Relaxed structures: Mg3SSe2

Hydrostatic pressure was applied to Mg3SSe2. The atoms and the lattice relaxed at each pressure.

Mg3SSe2 (Immm), at 2.5 GPa, relaxed in r2SCAN (VASP):
{"group": "Immm", "cell": {"a": 3.756, "b": 5.321, "c": 11.284}, "sites": [["Mg", "2a", 0, 0, 0], ["Mg", "4i", 0, 0, 0.3418], ["S", "2d", 0, 0.5, 0], ["Se", "4j", 0, 0.5, 0.3325]]}

Mg3SSe2 (Immm), at 2.5 GPa, relaxed in PBEsol (VASP):
{"group": "Immm", "cell": {"a": 3.744, "b": 5.304, "c": 11.248}, "sites": [["Mg", "2a", 0, 0, 0], ["Mg", "4i", 0, 0, 0.3421], ["S", "2d", 0, 0.5, 0], ["Se", "4j", 0, 0.5, 0.3321]]}

Mg3SSe2 (Immm), at 5 GPa, relaxed in r2SCAN (VASP):
{"group": "Immm", "cell": {"a": 3.72, "b": 5.269, "c": 11.174}, "sites": [["Mg", "2a", 0, 0, 0], ["Mg", "4i", 0, 0, 0.3417], ["S", "2d", 0, 0.5, 0], ["Se", "4j", 0, 0.5, 0.3323]]}

Mg3SSe2 (Immm), at 5 GPa, relaxed in PBEsol (VASP):
{"group": "Immm", "cell": {"a": 3.707, "b": 5.251, "c": 11.137}, "sites": [["Mg", "2a", 0, 0, 0], ["Mg", "4i", 0, 0, 0.3421], ["S", "2d", 0, 0.5, 0], ["Se", "4j", 0, 0.5, 0.3319]]}

Mg3SSe2 (Immm), at 10 GPa, relaxed in r2SCAN (VASP):
{"group": "Immm", "cell": {"a": 3.659, "b": 5.182, "c": 10.989}, "sites": [["Mg", "2a", 0, 0, 0], ["Mg", "4i", 0, 0, 0.3416], ["S", "2d", 0, 0.5, 0], ["Se", "4j", 0, 0.5, 0.332]]}

Mg3SSe2 (Immm), at 10 GPa, relaxed in PBEsol (VASP):
{"group": "Immm", "cell": {"a": 3.646, "b": 5.163, "c": 10.95}, "sites": [["Mg", "2a", 0, 0, 0], ["Mg", "4i", 0, 0, 0.3421], ["S", "2d", 0, 0.5, 0], ["Se", "4j", 0, 0.5, 0.3316]]}
